Magnetic moments of TbCo9Si4 (I4/mcm)

The starting structure is Materials Project mp-4735.

VASP relaxed the atoms and the lattice in PBE, with PBE PAW potentials (Si, Co, Tb_3), a 520 eV cutoff, Gaussian smearing of 0.1 eV and 5×5×5 k-points along the computed cell's own vectors. The spins are collinear and spin–orbit coupling is left out, so no moment has an orbital part. An atom's moment is the part within a sphere round it, so the atoms' moments needn't add up to the cell's. In a test, such moments on V to Ni lay typically 0.2 to 0.4 μB from measured ordered moments. In a test, a search of spin orders like the one below ended with antiparallel spins for three in four known antiferromagnets, and with parallel ones for seven in eight ferromagnets.

Computing times, on virtual CPUs of a shared server
Method | k-points | Work | Runs | Total CPU time
PBE (VASP) | 5×5×5 | 1 cell of 28 atoms, relaxed | 4 | 3.9 h
A total includes any relaxation, mostly from another method's geometry, and further runs for band edges, spin states, other properties or references, whose cells and meshes can differ.

The 4f electrons of Tb are frozen in the core, as in Tb³⁺, so no computed moment includes theirs. By Hund's rules the free ion has 9 μB, from spin and orbit together, and a crystal's field can lower that. The PBE formation energy is against the pure elements, each relaxed by the same method, and has no fitted corrections. In a test on known compounds, such values lay typically 0.05 eV per atom from measured enthalpies, and over 0.18 in one case of ten. It doesn't show whether the crystal is stable against other compounds.

Net spin moment of the 28-atom cell, without the 4f electrons of Tb: PBE gives 9.87 μB
Formation energy: PBE gives −0.489 eV/atom
Volume: PBE gives 12.09 Å³ per atom

In PBE the state given has parallel spins, and no gap or one of under 0.1 eV. Its spins started with sizes of 2.5 μB on Co. The crystal was first relaxed from a start with parallel spins, and two other patterns of signs were then tried at that geometry. The first state is the one given. The nearest other had antiparallel spins that cancel, and lay 4 meV per atom of Co above it. So small a difference leaves the true order open. The relaxation kept the symmetry of the atoms and their starting spins. Any distortions of under 0.02 Å were then averaged out.

The crystal is tetragonal (I4/mcm). Its 28-atom cell in POSCAR format:
TbCo9Si4
1.0
-3.8484 3.8484 5.7151
3.8484 -3.8484 5.7151
3.8484 3.8484 -5.7151
Si Co Tb
8 18 2
Direct
0.5459 0.0459 0.836
0.2098 0.7098 0.164
0.7098 0.5459 0.5
0.0459 0.2098 0.5
0.2902 0.4541 0.5
0.9541 0.7902 0.5
0.4541 0.9541 0.164
0.7902 0.2902 0.836
0.802 0.9298 0.7318
0.4298 0.302 0.7318
0.312 0.812 0.7629
0.812 0.0491 0.5
0.5491 0.312 0.5
0.188 0.9509 0.5
0.4509 0.688 0.5
0.9509 0.4509 0.7629
0.688 0.188 0.2371
0.0491 0.5491 0.2371
0.0702 0.802 0.8722
0.9298 0.198 0.1278
0.302 0.5702 0.8722
0.698 0.4298 0.1278
0.5702 0.698 0.2682
0.5 0 0.5
0 0.5 0.5
0.198 0.0702 0.2682
0.75 0.75 0
0.25 0.25 0

Spin moments in μB, without the 4f electrons of Tb, in the same order of atoms:
PBE: −0.02 −0.02 −0.02 −0.02 −0.02 −0.02 −0.02 −0.02 0.93 0.93 0.31 0.31 0.31 0.31 0.31 0.31 0.31 0.31 0.93 0.93 0.93 0.93 0.93 0.34 0.34 0.93 −0.08 −0.08

The measured lattice constant a is 7.74961 Å (El-Hagary, 2005; one of 2 reports), while PBE gives 7.697 Å. The measured lattice constant c is 11.4792 Å (El-Hagary, 2005; one of 2 reports), while PBE gives 11.430 Å.